Relaxed structures: Cd8S5Se3

In Cd8S5Se3, one S atom in 15 (site 3 of 5) was replaced by Cl, Br or I. All runs used one cell of 48 atoms, in which the atoms and the lattice relaxed.

Cd8S5Se3 (P3m1), relaxed in r2SCAN:
{"group": "P3m1", "cell": {"a": 4.224, "c": 27.585}, "sites": [["Cd", "1a", 0, 0, 0.5008], ["Cd", "1a", 0, 0, 0.9955], ["Cd", "1b", "1/3", "2/3", 0.127], ["Cd", "1b", "1/3", "2/3", 0.3692], ["Cd", "1b", "1/3", "2/3", 0.7532], ["Cd", "1c", "2/3", "1/3", 0.2481], ["Cd", "1c", "2/3", "1/3", 0.6321], ["Cd", "1c", "2/3", "1/3", 0.8742], ["S", "1b", "1/3", "2/3", 0.2193], ["S", "1b", "1/3", "2/3", 0.8456], ["S", "1c", "2/3", "1/3", 0.3405], ["S", "1c", "2/3", "1/3", 0.7243], ["S", "1c", "2/3", "1/3", 0.9667], ["Se", "1a", 0, 0, 0.0918], ["Se", "1a", 0, 0, 0.5968], ["Se", "1b", "1/3", "2/3", 0.4655]]}

Cl substituting for S (site 3 of 5) in Cd8S5Se3 (P3m1), 1 in 15, relaxed in r2SCAN:
{"group": "P31m", "cell": {"a": 7.349, "c": 27.685}, "sites": [["Cd", "1a", 0, 0, 0.1259], ["Cd", "1a", 0, 0, 0.3665], ["Cd", "1a", 0, 0, 0.7608], ["Cd", "2b", "1/3", "2/3", 0.1259], ["Cd", "2b", "1/3", "2/3", 0.3662], ["Cd", "2b", "1/3", "2/3", 0.7548], ["Cd", "3c", 0, 0.3331, 0.246], ["Cd", "3c", 0, 0.3345, 0.8753], ["Cd", "3c", 0, 0.3606, 0.6273], ["Cd", "3c", 0, 0.6625, 0.4968], ["Cd", "3c", 0, 0.6667, 0.0059], ["Cl", "1a", 0, 0, 0.6603], ["S", "1a", 0, 0, 0.0335], ["S", "1a", 0, 0, 0.2748], ["S", "2b", "1/3", "2/3", 0.0335], ["S", "2b", "1/3", "2/3", 0.2745], ["S", "2b", "1/3", "2/3", 0.6617], ["S", "3c", 0, 0.3333, 0.1539], ["S", "3c", 0, 0.3342, 0.7821], ["Se", "3c", 0, 0.3298, 0.5331], ["Se", "3c", 0, 0.6664, 0.4017], ["Se", "3c", 0, 0.6674, 0.9092]]}

Cl substituting for S (site 3 of 5) in Cd8S5Se3 (P3m1), 1 in 15, relaxed in PBEsol:
{"group": "P31m", "cell": {"a": 7.283, "c": 27.438}, "sites": [["Cd", "1a", 0, 0, 0.1259], ["Cd", "1a", 0, 0, 0.3664], ["Cd", "1a", 0, 0, 0.7605], ["Cd", "2b", "1/3", "2/3", 0.126], ["Cd", "2b", "1/3", "2/3", 0.3661], ["Cd", "2b", "1/3", "2/3", 0.755], ["Cd", "3c", 0, 0.3331, 0.246], ["Cd", "3c", 0, 0.3342, 0.8751], ["Cd", "3c", 0, 0.3608, 0.6273], ["Cd", "3c", 0, 0.6619, 0.4969], ["Cd", "3c", 0, 0.6666, 0.006], ["Cl", "1a", 0, 0, 0.66], ["S", "1a", 0, 0, 0.0335], ["S", "1a", 0, 0, 0.2748], ["S", "2b", "1/3", "2/3", 0.0335], ["S", "2b", "1/3", "2/3", 0.2745], ["S", "2b", "1/3", "2/3", 0.6618], ["S", "3c", 0, 0.3333, 0.1539], ["S", "3c", 0, 0.3343, 0.782], ["Se", "3c", 0, 0.3292, 0.5331], ["Se", "3c", 0, 0.6663, 0.4018], ["Se", "3c", 0, 0.6672, 0.9092]]}

Br substituting for S (site 3 of 5) in Cd8S5Se3 (P3m1), 1 in 15, relaxed in r2SCAN:
{"group": "P31m", "cell": {"a": 7.358, "c": 27.743}, "sites": [["Br", "1a", 0, 0, 0.6601], ["Cd", "1a", 0, 0, 0.1262], ["Cd", "1a", 0, 0, 0.3657], ["Cd", "1a", 0, 0, 0.7643], ["Cd", "2b", "1/3", "2/3", 0.1261], ["Cd", "2b", "1/3", "2/3", 0.3656], ["Cd", "2b", "1/3", "2/3", 0.7555], ["Cd", "3c", 0, 0.3333, 0.2458], ["Cd", "3c", 0, 0.3358, 0.8763], ["Cd", "3c", 0, 0.3714, 0.6257], ["Cd", "3c", 0, 0.6632, 0.4958], ["Cd", "3c", 0, 0.6668, 0.0065], ["S", "1a", 0, 0, 0.0339], ["S", "1a", 0, 0, 0.2743], ["S", "2b", "1/3", "2/3", 0.0338], ["S", "2b", "1/3", "2/3", 0.2742], ["S", "2b", "1/3", "2/3", 0.662], ["S", "3c", 0, 0.3334, 0.1539], ["S", "3c", 0, 0.3357, 0.7832], ["Se", "3c", 0, 0.331, 0.5321], ["Se", "3c", 0, 0.6667, 0.401], ["Se", "3c", 0, 0.6683, 0.9099]]}

Br substituting for S (site 3 of 5) in Cd8S5Se3 (P3m1), 1 in 15, relaxed in PBEsol:
{"group": "P31m", "cell": {"a": 7.291, "c": 27.499}, "sites": [["Br", "1a", 0, 0, 0.6599], ["Cd", "1a", 0, 0, 0.1262], ["Cd", "1a", 0, 0, 0.3656], ["Cd", "1a", 0, 0, 0.7639], ["Cd", "2b", "1/3", "2/3", 0.1261], ["Cd", "2b", "1/3", "2/3", 0.3655], ["Cd", "2b", "1/3", "2/3", 0.7555], ["Cd", "3c", 0, 0.3333, 0.2458], ["Cd", "3c", 0, 0.3355, 0.8761], ["Cd", "3c", 0, 0.3705, 0.6258], ["Cd", "3c", 0, 0.6626, 0.4959], ["Cd", "3c", 0, 0.6668, 0.0066], ["S", "1a", 0, 0, 0.0339], ["S", "1a", 0, 0, 0.2743], ["S", "2b", "1/3", "2/3", 0.0338], ["S", "2b", "1/3", "2/3", 0.2742], ["S", "2b", "1/3", "2/3", 0.662], ["S", "3c", 0, 0.3334, 0.1539], ["S", "3c", 0, 0.3358, 0.7831], ["Se", "3c", 0, 0.3304, 0.5321], ["Se", "3c", 0, 0.6667, 0.401], ["Se", "3c", 0, 0.6681, 0.91]]}

I substituting for S (site 3 of 5) in Cd8S5Se3 (P3m1), 1 in 15, relaxed in r2SCAN:
{"group": "P31m", "cell": {"a": 7.372, "c": 27.82}, "sites": [["Cd", "1a", 0, 0, 0.1266], ["Cd", "1a", 0, 0, 0.3646], ["Cd", "1a", 0, 0, 0.7693], ["Cd", "2b", "1/3", "2/3", 0.1263], ["Cd", "2b", "1/3", "2/3", 0.3649], ["Cd", "2b", "1/3", "2/3", 0.7564], ["Cd", "3c", 0, 0.3336, 0.2455], ["Cd", "3c", 0, 0.3375, 0.8776], ["Cd", "3c", 0, 0.3864, 0.6234], ["Cd", "3c", 0, 0.6646, 0.4944], ["Cd", "3c", 0, 0.667, 0.0073], ["I", "1a", 0, 0, 0.66], ["S", "1a", 0, 0, 0.0345], ["S", "1a", 0, 0, 0.2736], ["S", "2b", "1/3", "2/3", 0.0342], ["S", "2b", "1/3", "2/3", 0.2738], ["S", "2b", "1/3", "2/3", 0.6622], ["S", "3c", 0, 0.3335, 0.1538], ["S", "3c", 0, 0.3377, 0.7847], ["Se", "3c", 0, 0.333, 0.5306], ["Se", "3c", 0, 0.6672, 0.3999], ["Se", "3c", 0, 0.6695, 0.9109]]}

I substituting for S (site 3 of 5) in Cd8S5Se3 (P3m1), 1 in 15, relaxed in PBEsol:
{"group": "P31m", "cell": {"a": 7.303, "c": 27.573}, "sites": [["Cd", "1a", 0, 0, 0.1265], ["Cd", "1a", 0, 0, 0.3646], ["Cd", "1a", 0, 0, 0.7687], ["Cd", "2b", "1/3", "2/3", 0.1263], ["Cd", "2b", "1/3", "2/3", 0.3649], ["Cd", "2b", "1/3", "2/3", 0.7563], ["Cd", "3c", 0, 0.3336, 0.2455], ["Cd", "3c", 0, 0.3372, 0.8774], ["Cd", "3c", 0, 0.3844, 0.6237], ["Cd", "3c", 0, 0.664, 0.4945], ["Cd", "3c", 0, 0.6669, 0.0073], ["I", "1a", 0, 0, 0.66], ["S", "1a", 0, 0, 0.0345], ["S", "1a", 0, 0, 0.2736], ["S", "2b", "1/3", "2/3", 0.0342], ["S", "2b", "1/3", "2/3", 0.2738], ["S", "2b", "1/3", "2/3", 0.6623], ["S", "3c", 0, 0.3335, 0.1538], ["S", "3c", 0, 0.3377, 0.7845], ["Se", "3c", 0, 0.3324, 0.5307], ["Se", "3c", 0, 0.6672, 0.4], ["Se", "3c", 0, 0.6693, 0.9109]]}
